Relaxed structures: YCo4Sn2Ge4

Films of YCo4Sn2Ge4 with (001) faces were cut to different thicknesses. Each has the bulk's composition, and bare surfaces. Indices refer to the conventional cell of the ordered crystal (I-42m). The in-plane lattice was held at the bulk's, and all atoms relaxed.

The (001) surface of YCo4Sn2Ge4 (I-42m), 4.2 Å film, relaxed in r2SCAN:
11
Lattice="6.5412 0 0 0 6.5412 0 0 0 16.2923" pbc="T T F"
Ge 5.571 0.97 6.333
Ge 0.97 5.571 6.333
Co 1.104 1.104 7.591
Co 5.438 5.438 7.591
Sn 3.271 0 8.146
Sn 0 3.271 8.146
Y 3.271 3.271 8.146
Co 5.438 1.104 8.701
Co 1.104 5.438 8.701
Ge 0.97 0.97 9.959
Ge 5.571 5.571 9.959

The (001) surface of YCo4Sn2Ge4 (I-42m), 4.2 Å film, relaxed in PBEsol:
11
Lattice="6.5063 0 0 0 6.5063 0 0 0 16.2923" pbc="T T F"
Ge 5.521 0.986 6.332
Ge 0.986 5.521 6.332
Co 1.089 1.089 7.58
Co 5.418 5.418 7.58
Sn 3.253 0 8.146
Sn 0 3.253 8.146
Y 3.253 3.253 8.146
Co 5.418 1.089 8.713
Co 1.089 5.418 8.713
Ge 0.986 0.986 9.96
Ge 5.521 5.521 9.96

The (001) surface of YCo4Sn2Ge4 (I-42m), 8.3 Å film, relaxed in r2SCAN:
22
Lattice="6.5412 0 0 0 6.5412 0 0 0 20.4501" pbc="T T F"
Ge 5.61 0.931 6.339
Ge 0.931 5.61 6.339
Co 1.131 1.131 7.553
Co 5.41 5.41 7.553
Sn 3.271 0 7.715
Sn 0 3.271 7.715
Y 3.271 3.271 8.286
Co 5.579 0.962 8.927
Co 0.962 5.579 8.927
Ge 1.258 1.258 9.811
Ge 5.283 5.283 9.811
Ge 4.529 2.013 10.639
Ge 2.013 4.529 10.639
Co 2.308 2.308 11.523
Co 4.233 4.233 11.523
Y 0 0 12.164
Sn 3.271 0 12.735
Sn 0 3.271 12.735
Co 4.402 2.14 12.898
Co 2.14 4.402 12.898
Ge 2.34 2.34 14.112
Ge 4.201 4.201 14.112

The (001) surface of YCo4Sn2Ge4 (I-42m), 8.3 Å film, relaxed in PBEsol:
22
Lattice="6.5063 0 0 0 6.5063 0 0 0 20.4501" pbc="T T F"
Ge 5.569 0.937 6.335
Ge 0.937 5.569 6.335
Co 1.12 1.12 7.554
Co 5.387 5.387 7.554
Sn 3.253 0 7.761
Sn 0 3.253 7.761
Y 3.253 3.253 8.288
Co 5.541 0.965 8.917
Co 0.965 5.541 8.917
Ge 1.25 1.25 9.815
Ge 5.256 5.256 9.815
Ge 4.504 2.003 10.635
Ge 2.003 4.504 10.635
Co 2.288 2.288 11.533
Co 4.218 4.218 11.533
Y 0 0 12.162
Sn 3.253 0 12.689
Sn 0 3.253 12.689
Co 4.373 2.134 12.896
Co 2.134 4.373 12.896
Ge 2.316 2.316 14.115
Ge 4.19 4.19 14.115
